Relaxed structures: RuSnSe

The outermost plane of Se on both faces of a (010) film of RuSnSe was replaced by S or Te. The film has 18 atoms in its cell. They relaxed, at the in-plane lattice that an earlier step gave it.

A (010) film of RuSnSe, about 9 Å thick (on the ordered crystal's own axes), relaxed in PBEsol:
18
Lattice="6.426 -0.0084 0 -2.5641 5.8987 0 0 0 21.093" pbc="T T F"
Se 0.429 3.927 6.431
Sn 5.357 0.777 6.954
Ru 2.583 4.192 7.396
Ru 1.134 1.929 7.577
Sn -1.35 5.109 8.22
Se 3.394 2.167 8.304
Sn 1.729 5.079 9.668
Se 0.282 2.051 9.764
Ru 4.428 1.748 10.474
Ru -0.566 4.143 10.619
Se 3.58 3.839 11.329
Sn 2.133 0.812 11.425
Se 0.468 3.723 12.789
Sn 5.212 0.781 12.873
Ru 2.728 3.961 13.516
Ru 1.278 1.698 13.697
Sn -1.495 5.113 14.139
Se 3.433 1.964 14.662

A (010) film of RuSnSe, about 9 Å thick (on the ordered crystal's own axes), with S for the outermost Se, relaxed in PBEsol:
18
Lattice="6.426 -0.0084 0 -2.5641 5.8987 0 0 0 21.2309" pbc="T T F"
S 0.494 3.887 6.689
Sn 5.376 0.759 7.016
Ru 2.566 4.181 7.474
Ru 1.137 1.938 7.644
Sn -1.327 5.089 8.268
Se 3.404 2.156 8.364
Se 0.282 2.048 9.835
Sn 1.734 5.085 9.754
Ru 4.429 1.753 10.546
Ru -0.567 4.138 10.685
Se 3.58 3.842 11.396
Sn 2.128 0.805 11.477
Se 0.458 3.734 12.867
Sn 5.189 0.801 12.963
Ru 2.725 3.952 13.587
Ru 1.296 1.71 13.756
Sn -1.514 5.131 14.215
S 3.368 2.003 14.542

A (010) film of RuSnSe, about 9 Å thick (on the ordered crystal's own axes), with Te for the outermost Se, relaxed in PBEsol:
18
Lattice="6.426 -0.0084 0 -2.5641 5.8987 0 0 0 21.2309" pbc="T T F"
Te 0.359 3.96 6.247
Sn 5.335 0.794 7.025
Ru 2.607 4.201 7.444
Ru 1.13 1.913 7.643
Sn -1.369 5.123 8.316
Se 3.382 2.173 8.381
Sn 1.73 5.07 9.717
Se 0.275 2.051 9.829
Ru 4.42 1.742 10.54
Ru -0.559 4.148 10.691
Se 3.587 3.839 11.402
Sn 2.132 0.82 11.513
Se 0.48 3.717 12.85
Sn 5.231 0.767 12.915
Ru 2.732 3.977 13.588
Ru 1.255 1.689 13.787
Sn -1.474 5.097 14.206
Te 3.503 1.93 14.984
